Relaxed structures: HfZr3N4

Biaxial strain was applied to HfZr3N4 in the (010) plane. Positive strain is tensile. The atoms and the rest of the lattice relaxed, so that the only stress is the imposed one.

HfZr3N4 (Cmmm), -1.6% biaxial strain in the (010) plane, relaxed in PBE (VASP):
{"group": "Cmmm", "cell": {"a": 6.379, "b": 9.223, "c": 3.186}, "sites": [["Hf", "2a", 0, 0, 0], ["N", "4h", 0.243, 0, 0.5], ["N", "4i", 0, 0.246, 0], ["Zr", "2b", 0, 0.5, 0], ["Zr", "4f", 0.25, 0.25, 0.5]]}

HfZr3N4 (Cmmm), -0.8% biaxial strain in the (010) plane, relaxed in PBE (VASP):
{"group": "Cmmm", "cell": {"a": 6.431, "b": 9.194, "c": 3.212}, "sites": [["Hf", "2a", 0, 0, 0], ["N", "4h", 0.2427, 0, 0.5], ["N", "4i", 0, 0.2461, 0], ["Zr", "2b", 0, 0.5, 0], ["Zr", "4f", 0.25, 0.25, 0.5]]}

HfZr3N4 (Cmmm), +0.8% biaxial strain in the (010) plane, relaxed in PBE (VASP):
{"group": "Cmmm", "cell": {"a": 6.534, "b": 9.138, "c": 3.264}, "sites": [["Hf", "2a", 0, 0, 0], ["N", "4h", 0.2419, 0, 0.5], ["N", "4i", 0, 0.2461, 0], ["Zr", "2b", 0, 0.5, 0], ["Zr", "4f", 0.25, 0.25, 0.5]]}

HfZr3N4 (Cmmm), +1.6% biaxial strain in the (010) plane, relaxed in PBE (VASP):
{"group": "Cmmm", "cell": {"a": 6.586, "b": 9.11, "c": 3.289}, "sites": [["Hf", "2a", 0, 0, 0], ["N", "4h", 0.2415, 0, 0.5], ["N", "4i", 0, 0.2461, 0], ["Zr", "2b", 0, 0.5, 0], ["Zr", "4f", 0.25, 0.25, 0.5]]}

HfZr3N4 (Cmmm), +1.6% biaxial strain in the (010) plane, other dimensions held, relaxed in PBE (VASP):
{"group": "Cmmm", "cell": {"a": 6.586, "b": 9.166, "c": 3.289}, "sites": [["Hf", "2a", 0, 0, 0], ["N", "4h", 0.2415, 0, 0.5], ["N", "4i", 0, 0.2459, 0], ["Zr", "2b", 0, 0.5, 0], ["Zr", "4f", 0.25, 0.25, 0.5]]}
